Relaxed structures: Ni2GeSi

Biaxial strain was applied to Ni2GeSi in the (100) plane. Positive strain is tensile. Indices refer to the conventional cell of the ordered crystal (Pmc21). The atoms and the rest of the lattice relaxed, so that the only stress is the imposed one.

Ni2GeSi (Pmc21), -0.5% biaxial strain in the (100) plane, relaxed in PBE (VASP):
{"group": "Pmc2_1", "cell": {"a": 3.469, "b": 5.706, "c": 5.229}, "sites": [["Ge", "2a", 0, 0.3377, 0.1821], ["Ni", "2a", 0, 0.0577, 0.5098], ["Ni", "2b", 0.5, 0.4354, 0.4952], ["Si", "2b", 0.5, 0.1596, 0.8129]]}

Ni2GeSi (Pmc21), -1% biaxial strain in the (100) plane, relaxed in PBE (VASP):
{"group": "Pmc2_1", "cell": {"a": 3.489, "b": 5.678, "c": 5.202}, "sites": [["Ge", "2a", 0, 0.3393, 0.1816], ["Ni", "2a", 0, 0.0579, 0.5103], ["Ni", "2b", 0.5, 0.4351, 0.4947], ["Si", "2b", 0.5, 0.158, 0.8134]]}

Ni2GeSi (Pmc21), -1.5% biaxial strain in the (100) plane, relaxed in PBE (VASP):
{"group": "Pmc2_1", "cell": {"a": 3.508, "b": 5.649, "c": 5.176}, "sites": [["Ge", "2a", 0, 0.341, 0.1811], ["Ni", "2a", 0, 0.0582, 0.5108], ["Ni", "2b", 0.5, 0.4348, 0.4942], ["Si", "2b", 0.5, 0.1563, 0.8139]]}

Ni2GeSi (Pmc21), -1.5% biaxial strain in the (100) plane, other dimensions held, relaxed in PBE (VASP):
{"group": "Pmc2_1", "cell": {"a": 3.447, "b": 5.649, "c": 5.176}, "sites": [["Ge", "2a", 0, 0.3385, 0.1804], ["Ni", "2a", 0, 0.0591, 0.511], ["Ni", "2b", 0.5, 0.4341, 0.494], ["Si", "2b", 0.5, 0.1588, 0.8146]]}
